Relaxed structures: MnFe4Ni11

Biaxial strain was applied to MnFe4Ni11 in the (010) plane. Positive strain is tensile. Indices refer to the conventional cell of the ordered crystal (Cm). On the tetragonal axes of the simpler crystal in which Mn and Ni aren't told apart, (010) is of the type {100}. The atoms and the rest of the lattice relaxed, so that the only stress is the imposed one.

MnFe4Ni11 (Cm), -1.2% biaxial strain in the (010) plane, spin-polarized, relaxed in PBE:
{"group": "Cm", "cell": {"a": 7.897, "b": 3.597, "c": 12.674, "beta": 97.48}, "sites": [["Fe", "2a", 0.2503, 0, 0.251], ["Fe", "2a", 0.2512, 0.5, 0.7445], ["Fe", "2a", 0.4993, 0.5, 0.0055], ["Fe", "2a", 0.4995, 0, 0.4995], ["Mn", "2a", 0.1869, 0.5, 0.9359], ["Ni", "2a", 0.06, 0, 0.8111], ["Ni", "2a", 0.0622, 0.5, 0.3137], ["Ni", "2a", 0.1242, 0, 0.624], ["Ni", "2a", 0.1257, 0.5, 0.1261], ["Ni", "2a", 0.1879, 0, 0.4371], ["Ni", "2a", 0.3117, 0.5, 0.5617], ["Ni", "2a", 0.3144, 0, 0.0638], ["Ni", "2a", 0.3747, 0.5, 0.3756], ["Ni", "2a", 0.3753, 0, 0.8746], ["Ni", "2a", 0.4373, 0, 0.686], ["Ni", "2a", 0.4395, 0.5, 0.19]]}

MnFe4Ni11 (Cm), +1.2% biaxial strain in the (010) plane, spin-polarized, relaxed in PBE:
{"group": "Cm", "cell": {"a": 8.089, "b": 3.495, "c": 12.982, "beta": 97.48}, "sites": [["Fe", "2a", 0.2497, 0, 0.2512], ["Fe", "2a", 0.2522, 0.5, 0.7446], ["Fe", "2a", 0.4979, 0.5, 0.0062], ["Fe", "2a", 0.4996, 0, 0.4994], ["Mn", "2a", 0.1869, 0.5, 0.9357], ["Ni", "2a", 0.0622, 0, 0.81], ["Ni", "2a", 0.0625, 0.5, 0.3135], ["Ni", "2a", 0.1246, 0.5, 0.1265], ["Ni", "2a", 0.1247, 0, 0.6237], ["Ni", "2a", 0.1871, 0, 0.4374], ["Ni", "2a", 0.3126, 0.5, 0.5614], ["Ni", "2a", 0.3139, 0, 0.0637], ["Ni", "2a", 0.3744, 0.5, 0.3756], ["Ni", "2a", 0.3762, 0, 0.875], ["Ni", "2a", 0.4372, 0, 0.6857], ["Ni", "2a", 0.4382, 0.5, 0.1903]]}

MnFe4Ni11 (Cm), +2.4% biaxial strain in the (010) plane, spin-polarized, relaxed in PBE:
{"group": "Cm", "cell": {"a": 8.185, "b": 3.44, "c": 13.136, "beta": 97.48}, "sites": [["Fe", "2a", 0.2494, 0, 0.2514], ["Fe", "2a", 0.2528, 0.5, 0.7446], ["Fe", "2a", 0.4971, 0.5, 0.0066], ["Fe", "2a", 0.4997, 0, 0.4994], ["Mn", "2a", 0.1869, 0.5, 0.9356], ["Ni", "2a", 0.0628, 0.5, 0.3134], ["Ni", "2a", 0.0635, 0, 0.8094], ["Ni", "2a", 0.124, 0.5, 0.1267], ["Ni", "2a", 0.125, 0, 0.6236], ["Ni", "2a", 0.1866, 0, 0.4376], ["Ni", "2a", 0.3131, 0.5, 0.5612], ["Ni", "2a", 0.3136, 0, 0.0637], ["Ni", "2a", 0.3743, 0.5, 0.3756], ["Ni", "2a", 0.3766, 0, 0.8752], ["Ni", "2a", 0.4371, 0, 0.6855], ["Ni", "2a", 0.4375, 0.5, 0.1905]]}

MnFe4Ni11 (Cm), +2.4% biaxial strain in the (010) plane, other dimensions held, spin-polarized, relaxed in PBE:
{"group": "Cm", "cell": {"a": 8.185, "b": 3.547, "c": 13.136, "beta": 97.48}, "sites": [["Fe", "2a", 0.2497, 0, 0.2514], ["Fe", "2a", 0.2524, 0.5, 0.7441], ["Fe", "2a", 0.4979, 0.5, 0.007], ["Fe", "2a", 0.4995, 0, 0.4994], ["Mn", "2a", 0.1871, 0.5, 0.9355], ["Ni", "2a", 0.062, 0, 0.8095], ["Ni", "2a", 0.0625, 0.5, 0.3138], ["Ni", "2a", 0.1244, 0.5, 0.1267], ["Ni", "2a", 0.1247, 0, 0.6236], ["Ni", "2a", 0.187, 0, 0.4374], ["Ni", "2a", 0.3125, 0.5, 0.5613], ["Ni", "2a", 0.3143, 0, 0.064], ["Ni", "2a", 0.3742, 0.5, 0.3757], ["Ni", "2a", 0.3764, 0, 0.8747], ["Ni", "2a", 0.437, 0, 0.6856], ["Ni", "2a", 0.4383, 0.5, 0.1905]]}
